LiTiO3 (P4mm)

This crystal was modelled from KTiO3 (P4mm) by replacing K by Li.

How was it computed?
VASP relaxed the cell in r2SCAN, with PBE PAW potentials (Li_sv, O, Ti_sv), a 520 eV cutoff, Gaussian smearing of 0.1 eV. A copy was also relaxed with PBEsol (Quantum ESPRESSO), the machine-learned potential MACE-MPA-0 and PBE (GPAW).

Computing times, on virtual CPUs of a shared server
Method | k-points | One run
r2SCAN (VASP) | 11×11×7 | not given
PBEsol (Quantum ESPRESSO) | 11×11×7 | 2 min on 1 CPU
PBE (GPAW) | 11×11×7 | not given
r2SCAN+rVV10 (VASP) | 11×11×7 | not given
MACE-MPA-0 | n/a | under 1 s on 1 CPU
One run is the wall time to compute the 5-atom cell from scratch, at fixed geometry with those k-points, plus any analysis of its bands, orbitals and charges, which differs between methods.

The cell's proportions changed by 53% as it relaxed. The density of states is a broadened average over interpolated bands, and can be 20% or more from the value at the Fermi level itself.

Where are the atoms?
The crystal is tetragonal (P4mm). Its primitive cell in POSCAR format:
LiTiO3
1.0
3.8669 0 0
0 3.8669 0
0 0 3.8631
O Li Ti
3 1 1
Direct
0.5 0 0.6601
0 0.5 0.6601
0 0 0.1379
0.5 0.5 0.8253
0 0 0.6141

What does the calculation predict?
Property | Method and value
Formation energy (eV/atom) | r2SCAN gives −2.441, PBEsol gives −2.297, MACE-MPA-0 gives −2.404, PBE gives −2.208
Volume per atom (Å³) | r2SCAN gives 11.55, PBEsol gives 11.45, MACE-MPA-0 gives 11.95, PBE gives 11.87
Bulk modulus (GPa) | MACE-MPA-0 gives 113
Density of states at E_F (states/eV per atom) | r2SCAN gives 0.48, PBEsol gives 0.50, PBE gives 0.52
Highest phonon at Γ (cm⁻¹) | PBEsol gives 557, MACE-MPA-0 gives 582

It has no band gap in r2SCAN, and the states at the Fermi level are mainly O p.

What is known of its stability?
At 0 K, PBEsol finds no imaginary vibration at the zone centre.